Relaxed structures: TaMoCSi

Biaxial strain was applied to TaMoCSi in the (0001) plane. Positive strain is tensile. The atoms and the rest of the lattice relaxed, so that the only stress is the imposed one.

TaMoCSi (R3m), -0.8% biaxial strain in the (0001) plane, relaxed in r2SCAN (VASP):
{"group": "R3m", "cell": {"a": 3.081, "c": 19.659}, "sites": [["C", "3a", 0, 0, 0.2474], ["Mo", "3a", 0, 0, 0.5238], ["Si", "3a", 0, 0, 0.7521], ["Ta", "3a", 0, 0, 0.9768]]}

TaMoCSi (R3m), -0.8% biaxial strain in the (0001) plane, relaxed in PBEsol (VASP):
{"group": "R3m", "cell": {"a": 3.048, "c": 19.726}, "sites": [["C", "3a", 0, 0, 0.7528], ["Mo", "3a", 0, 0, 0.4762], ["Si", "3a", 0, 0, 0.2479], ["Ta", "3a", 0, 0, 0.0231]]}

TaMoCSi (R3m), +0.8% biaxial strain in the (0001) plane, relaxed in r2SCAN (VASP):
{"group": "R3m", "cell": {"a": 3.131, "c": 19.271}, "sites": [["C", "3a", 0, 0, 0.2475], ["Mo", "3a", 0, 0, 0.5237], ["Si", "3a", 0, 0, 0.7525], ["Ta", "3a", 0, 0, 0.9763]]}

TaMoCSi (R3m), +0.8% biaxial strain in the (0001) plane, relaxed in PBEsol (VASP):
{"group": "R3m", "cell": {"a": 3.097, "c": 19.37}, "sites": [["C", "3a", 0, 0, 0.7528], ["Mo", "3a", 0, 0, 0.4761], ["Si", "3a", 0, 0, 0.2475], ["Ta", "3a", 0, 0, 0.0236]]}

TaMoCSi (R3m), +1.6% biaxial strain in the (0001) plane, relaxed in r2SCAN (VASP):
{"group": "R3m", "cell": {"a": 3.156, "c": 19.058}, "sites": [["C", "3a", 0, 0, 0.7523], ["Mo", "3a", 0, 0, 0.4766], ["Si", "3a", 0, 0, 0.2473], ["Ta", "3a", 0, 0, 0.0238]]}

TaMoCSi (R3m), +1.6% biaxial strain in the (0001) plane, relaxed in PBEsol (VASP):
{"group": "R3m", "cell": {"a": 3.122, "c": 19.177}, "sites": [["C", "3a", 0, 0, 0.7527], ["Mo", "3a", 0, 0, 0.4762], ["Si", "3a", 0, 0, 0.2473], ["Ta", "3a", 0, 0, 0.0237]]}

TaMoCSi (R3m), +1.6% biaxial strain in the (0001) plane, other dimensions held, relaxed in r2SCAN (VASP):
{"group": "R3m", "cell": {"a": 3.156, "c": 19.473}, "sites": [["C", "3a", 0, 0, 0.7525], ["Mo", "3a", 0, 0, 0.4755], ["Si", "3a", 0, 0, 0.2477], ["Ta", "3a", 0, 0, 0.0243]]}

TaMoCSi (R3m), +1.6% biaxial strain in the (0001) plane, other dimensions held, relaxed in PBEsol (VASP):
{"group": "R3m", "cell": {"a": 3.122, "c": 19.551}, "sites": [["C", "3a", 0, 0, 0.7528], ["Mo", "3a", 0, 0, 0.4754], ["Si", "3a", 0, 0, 0.2476], ["Ta", "3a", 0, 0, 0.0242]]}
